Ta4Fe2NiPtSn4 (I-4)

Ta4Fe2NiPtSn4 was built from Nb2FePtSn2 (I-42d) by replacing 50% of the Pt by Ni in an ordered pattern, then replacing Nb by Ta.

HSE06: hybrid DFT (our DFT code), gave the structure
r2SCAN: meta-GGA DFT (our DFT code), relaxed for itself
MACE-MPA-0: machine-learned potential, relaxed for itself

Computing times, on virtual CPUs of a shared AMD EPYC server
Method | k-points | One run
HSE06 (our DFT code) | 3×3×3 | 66 s on 2 CPUs
r2SCAN (our DFT code) | 6×6×6 | 2.3 min on 1 CPU
rSCAN (VASP) | 6×6×6 | not given
TASK (VASP) | 6×6×6 | not given
SCAN0 (VASP) | 3×3×3 | not given
MACE-MPA-0 | n/a | under 1 s on 1 CPU
One run is the wall time to compute the 12-atom cell from scratch, at fixed geometry with those k-points, plus any analysis of its bands, orbitals and charges, which differs between methods. Semilocal runs correct the energies, forces and stresses of HSE06 (our DFT code) for a coarse k-mesh, and a single run's time leaves them out.

The properties listed below are for a state with no moment on Fe or Ni. Spin-orbit coupling is left out of the properties listed below, though the crystal holds Pt. The HSE06 k-mesh is coarse, which can put its gap about 0.05 eV off.

Property | Method and value
Band gap (eV) | HSE06 gives 0.91, r2SCAN gives 0.70
Formation energy (eV/atom) | HSE06 gives −0.139, r2SCAN gives −0.228, MACE-MPA-0 gives −0.171
Volume per atom (Å³) | HSE06 gives 17.97, r2SCAN gives 18.17, MACE-MPA-0 gives 18.27
Bulk modulus (GPa) | HSE06 gives 183, r2SCAN gives 177, MACE-MPA-0 gives 195
Harmonic-mean electron mass (m_e) | r2SCAN gives 0.809

In HSE06 the gap is indirect. SCAN0 typically makes a semiconductor's gap 0.7 eV too wide. The hybrid SCAN0 in the program VASP disagrees on the band gap, giving 1.71 eV.

At 0 K, PBEsol in our DFT code finds no imaginary vibration at the zone centre.

data_Ta4Fe2NiPtSn4
_symmetry_space_group_name_H-M 'I-4'
_symmetry_Int_Tables_number 82
_cell_length_a 6.004
_cell_length_b 6.004
_cell_length_c 11.965
_cell_angle_alpha 90
_cell_angle_beta 90
_cell_angle_gamma 90
loop_
_atom_site_label
_atom_site_fract_x
_atom_site_fract_y
_atom_site_fract_z
Fe1 0 0.5 0.25
Fe2 0 0 0
Ta1 0.2509 0.2671 0.3746
Sn1 0.2477 0.2409 0.1294
Ni1 0.5 0 0.25
Pt1 0 0 0.5